Crystal record: Ti5Al2 (C2/m)

The starting structure is a calculated one from the Alexandria database (agm005532029).

The geometry is from r2SCAN (our DFT code, 500 eV cutoff) under symmetry constraints. Values from the hybrid HSE06 (our DFT code), PBEsol (our DFT code) and the machine-learned potential PET-OMAD-S follow a separate relaxation.

Computing times, on virtual CPUs of a shared AMD EPYC server
Method | k-points | One run
r2SCAN (our DFT code) | 11×11×6 | 93 s on 1 CPU
PBEsol (our DFT code) | 11×11×6 | 65 s on 1 CPU
SCAN+rVV10 (VASP) | 11×11×6 | not given
r2SCAN (our DFT code, second run) | 11×11×6 | 76 s on 1 CPU
HISS (our DFT code) | 9×9×5 | 57 s on 6 CPUs
HSE06 (our DFT code) | 9×9×5 | 61 s on 6 CPUs
PET-OMAD-S | n/a | under 1 s on 1 CPU
One run is the wall time to compute the 7-atom cell from scratch, at fixed geometry with those k-points, plus any analysis of its bands, orbitals and charges, which differs between methods.

HSE06 tends to make a metal's bands too wide and its moments too large, so a GGA is often nearer to measurement. The density of states is a broadened average over interpolated bands, and can be 20% or more from the value at the Fermi level itself. The k-mesh alone can make changes of about 3% in the density of states, so its trend here is hardly resolved. A review of the runs doubts the density of states from r2SCAN (our DFT code), r2SCAN (our DFT code, second run), SCAN+rVV10 (VASP) and HISS (our DFT code), as the average over energy may be far from the value at the Fermi level itself, and can even change the other way.

The crystal is monoclinic (C2/m). Its primitive cell in extended XYZ format, in Å:
7
Lattice="4.6877 -1.936 0.0081 4.6877 1.936 0.0081 -0.7363 0 6.3923" pbc="T T T"
Al 3.805 0 1.843
Al 4.834 0 4.566
Ti 0 0 0
Ti 1.038 0 2.726
Ti 7.601 0 3.682
Ti 2.008 0 5.488
Ti 6.631 0 0.921

At 0 K, r2SCAN finds no imaginary vibration at the zone centre.

Property | r2SCAN | HSE06 | PBEsol | PET-OMAD-S
Formation energy (eV/atom) | −0.284 | −0.272 | −0.266 | −0.258
Volume per atom (Å³) | 16.58 | 16.52 | 16.15 | 16.22
Bulk modulus (GPa) | n/a | 123 | 118 | 106
Density of states at E_F (states/eV per atom) | 0.93 | 0.59 | 1.04 | n/a
Shear modulus (GPa) | n/a | 67 | 62 | 55
Debye temperature from elasticity (K) | n/a | 520 | 498 | 469
Highest phonon at Γ (cm⁻¹) | 328 | 328 | 325 | 318

It has no band gap in r2SCAN, and the states at the Fermi level are mainly Ti d. It has none in HISS or HSE06 either.